Relaxed structures: CrMoCN

Films of CrMoCN with (11-20) faces were cut to different thicknesses. Each has the bulk's composition, and bare surfaces. The in-plane lattice was held at the bulk's, and all atoms relaxed.

The (11-20) surface of CrMoCN (P-6m2), 4.2 Å film, relaxed in PBEsol (doubtful):
24
Lattice="10.8366 0 0 0 4.7929 0 0 0 15.7672" pbc="T T F"
C 4.095 0.716 6.606
C 6.741 0.716 6.606
N 1.315 2.482 6.557
N 9.521 2.482 6.557
Mo 2.699 3.965 6.598
Mo 8.137 3.965 6.598
Cr 5.418 4.199 6.661
Cr 0 3.761 6.818
N 1.349 0.056 7.884
N 9.487 0.056 7.884
Cr 0 1.551 7.884
Mo 2.697 1.611 7.884
Cr 5.418 1.637 7.884
Mo 8.139 1.611 7.884
C 4.134 3.208 7.884
C 6.702 3.208 7.884
Cr 0 3.761 8.95
Cr 5.418 4.199 9.107
C 4.095 0.716 9.162
C 6.741 0.716 9.162
N 1.315 2.482 9.21
N 9.521 2.482 9.21
Mo 2.699 3.965 9.169
Mo 8.137 3.965 9.169

The (11-20) surface of CrMoCN (P-6m2), 5.5 Å film, relaxed in PBEsol (doubtful):
32
Lattice="10.8366 0 0 0 4.7929 0 0 0 17.1509" pbc="T T F"
C 4.101 0.692 6.612
C 6.736 0.692 6.612
N 1.302 2.485 6.576
N 9.535 2.485 6.576
Mo 2.679 3.994 6.644
Mo 8.158 3.994 6.644
Cr 5.418 4.15 6.683
Cr 0 3.814 6.772
N 1.243 0.035 7.841
N 9.594 0.035 7.841
Cr 0 1.607 7.835
Mo 2.698 1.6 7.794
Mo 8.138 1.6 7.794
C 4.149 3.182 7.839
C 6.688 3.182 7.839
Cr 5.418 1.602 7.862
C 4.149 0.785 9.312
C 6.688 0.785 9.312
N 1.243 2.431 9.31
N 9.594 2.431 9.31
Cr 0 4.004 9.315
Cr 5.418 3.998 9.289
Mo 2.698 3.996 9.357
Mo 8.138 3.996 9.357
Cr 0 1.418 10.379
Mo 2.679 1.598 10.507
Mo 8.158 1.598 10.507
Cr 5.418 1.754 10.468
C 4.101 3.089 10.538
C 6.736 3.089 10.538
N 1.302 0.088 10.575
N 9.535 0.088 10.575

The (11-20) surface of CrMoCN (P-6m2), 6.9 Å film, relaxed in PBEsol (doubtful):
40
Lattice="10.8366 0 0 0 4.7929 0 0 0 18.5345" pbc="T T F"
C 4.111 0.679 6.614
C 6.726 0.679 6.614
N 1.291 2.49 6.589
N 9.545 2.49 6.589
Mo 2.673 3.999 6.594
Mo 8.163 3.999 6.594
Cr 5.418 4.125 6.635
Cr 0 3.825 6.731
Mo 2.705 1.59 7.788
Mo 8.131 1.59 7.788
C 4.143 3.192 7.838
C 6.693 3.192 7.838
N 1.235 0.02 7.86
N 9.602 0.02 7.86
Cr 0 1.613 7.885
Cr 5.418 1.596 7.886
C 4.155 0.804 9.267
C 6.681 0.804 9.267
N 1.226 2.413 9.267
N 9.611 2.413 9.267
Cr 0 4.015 9.267
Mo 2.704 4.007 9.267
Cr 5.418 4.006 9.267
Mo 8.132 4.007 9.267
Cr 0 1.613 10.649
Cr 5.418 1.596 10.649
N 1.235 0.02 10.675
N 9.602 0.02 10.675
Mo 2.705 1.59 10.747
Mo 8.131 1.59 10.747
C 4.143 3.192 10.696
C 6.693 3.192 10.696
Cr 0 3.825 11.803
C 4.111 0.679 11.92
C 6.726 0.679 11.92
N 1.291 2.49 11.946
N 9.545 2.49 11.946
Mo 2.673 3.999 11.941
Mo 8.163 3.999 11.941
Cr 5.418 4.125 11.9
